Relaxed structures: NiAgCu12Ge2

Biaxial strain was applied to NiAgCu12Ge2 in the (001) plane. Positive strain is tensile. Indices refer to the conventional cell of the ordered crystal (Imm2). On the hexagonal axes of the simpler crystal in which Ni and Ag aren't told apart, (001) is of the type {10-10}. The atoms and the rest of the lattice relaxed, so that the only stress is the imposed one.

NiAgCu12Ge2 (Imm2), -1.2% biaxial strain in the (001) plane, relaxed in r2SCAN (VASP):
{"group": "Imm2", "cell": {"a": 5.111, "b": 8.339, "c": 9.044}, "sites": [["Ag", "2b", 0, 0.5, 0.0016], ["Cu", "2a", 0, 0, 0.496], ["Cu", "2b", 0, 0.5, 0.501], ["Cu", "4c", 0.2451, 0, 0.2463], ["Cu", "4c", 0.2491, 0, 0.7582], ["Cu", "4d", 0, 0.2441, 0.1676], ["Cu", "8e", 0.2475, 0.2563, 0.4148], ["Ge", "4d", 0, 0.2484, 0.665], ["Ni", "2a", 0, 0, 0.0013]]}

NiAgCu12Ge2 (Imm2), -1.2% biaxial strain in the (001) plane, relaxed in PBEsol (VASP):
{"group": "Imm2", "cell": {"a": 5.088, "b": 8.308, "c": 9.007}, "sites": [["Ag", "2b", 0, 0.5, 0.0015], ["Cu", "2a", 0, 0, 0.4961], ["Cu", "2b", 0, 0.5, 0.5009], ["Cu", "4c", 0.2451, 0, 0.2466], ["Cu", "4c", 0.2494, 0, 0.7578], ["Cu", "4d", 0, 0.2445, 0.1674], ["Cu", "8e", 0.2479, 0.2559, 0.415], ["Ge", "4d", 0, 0.2485, 0.6651], ["Ni", "2a", 0, 0, 0.0012]]}

NiAgCu12Ge2 (Imm2), -2.4% biaxial strain in the (001) plane, relaxed in r2SCAN (VASP):
{"group": "Imm2", "cell": {"a": 5.049, "b": 8.238, "c": 9.172}, "sites": [["Ag", "2b", 0, 0.5, 0.9968], ["Cu", "2a", 0, 0, 0.503], ["Cu", "2b", 0, 0.5, 0.4974], ["Cu", "4c", 0.2461, 0, 0.7516], ["Cu", "4c", 0.2493, 0, 0.2407], ["Cu", "4d", 0, 0.2442, 0.8334], ["Cu", "8e", 0.2475, 0.2562, 0.5869], ["Ge", "4d", 0, 0.2485, 0.3367], ["Ni", "2a", 0, 0, 0.9973]]}

NiAgCu12Ge2 (Imm2), -2.4% biaxial strain in the (001) plane, relaxed in PBEsol (VASP):
{"group": "Imm2", "cell": {"a": 5.027, "b": 8.207, "c": 9.134}, "sites": [["Ag", "2b", 0, 0.5, 0.003], ["Cu", "2a", 0, 0, 0.4969], ["Cu", "2b", 0, 0.5, 0.5025], ["Cu", "4c", 0.246, 0, 0.2487], ["Cu", "4c", 0.2496, 0, 0.7589], ["Cu", "4d", 0, 0.2446, 0.1664], ["Cu", "8e", 0.248, 0.2558, 0.4134], ["Ge", "4d", 0, 0.2485, 0.6634], ["Ni", "2a", 0, 0, 0.0026]]}

NiAgCu12Ge2 (Imm2), -3.6% biaxial strain in the (001) plane, relaxed in r2SCAN (VASP):
{"group": "Imm2", "cell": {"a": 4.987, "b": 8.137, "c": 9.313}, "sites": [["Ag", "2b", 0, 0.5, 0.0047], ["Cu", "2a", 0, 0, 0.4977], ["Cu", "2b", 0, 0.5, 0.5044], ["Cu", "4c", 0.2469, 0, 0.2506], ["Cu", "4c", 0.2495, 0, 0.7603], ["Cu", "4d", 0, 0.2441, 0.1657], ["Cu", "8e", 0.2476, 0.2561, 0.4115], ["Ge", "4d", 0, 0.2484, 0.6617], ["Ni", "2a", 0, 0, 0.0041]]}

NiAgCu12Ge2 (Imm2), -3.6% biaxial strain in the (001) plane, relaxed in PBEsol (VASP):
{"group": "Imm2", "cell": {"a": 4.965, "b": 8.106, "c": 9.273}, "sites": [["Ag", "2b", 0, 0.5, 0.0047], ["Cu", "2a", 0, 0, 0.4975], ["Cu", "2b", 0, 0.5, 0.5042], ["Cu", "4c", 0.2468, 0, 0.2508], ["Cu", "4c", 0.2498, 0, 0.76], ["Cu", "4d", 0, 0.2446, 0.1655], ["Cu", "8e", 0.248, 0.2558, 0.4117], ["Ge", "4d", 0, 0.2484, 0.6617], ["Ni", "2a", 0, 0, 0.0041]]}

NiAgCu12Ge2 (Imm2), -3.6% biaxial strain in the (001) plane, other dimensions held, relaxed in r2SCAN (VASP):
{"group": "Imm2", "cell": {"a": 4.987, "b": 8.137, "c": 8.932}, "sites": [["Ag", "2b", 0, 0.5, 0.0023], ["Cu", "2a", 0, 0, 0.4969], ["Cu", "2b", 0, 0.5, 0.5023], ["Cu", "4c", 0.246, 0, 0.2475], ["Cu", "4c", 0.2491, 0, 0.758], ["Cu", "4d", 0, 0.2445, 0.1672], ["Cu", "8e", 0.2475, 0.256, 0.414], ["Ge", "4d", 0, 0.2484, 0.6643], ["Ni", "2a", 0, 0, 0.0021]]}

NiAgCu12Ge2 (Imm2), -3.6% biaxial strain in the (001) plane, other dimensions held, relaxed in PBEsol (VASP):
{"group": "Imm2", "cell": {"a": 4.965, "b": 8.106, "c": 8.896}, "sites": [["Ag", "2b", 0, 0.5, 0.0023], ["Cu", "2a", 0, 0, 0.4972], ["Cu", "2b", 0, 0.5, 0.502], ["Cu", "4c", 0.246, 0, 0.2479], ["Cu", "4c", 0.2493, 0, 0.7579], ["Cu", "4d", 0, 0.2448, 0.1669], ["Cu", "8e", 0.2478, 0.2556, 0.414], ["Ge", "4d", 0, 0.2486, 0.6642], ["Ni", "2a", 0, 0, 0.0021]]}
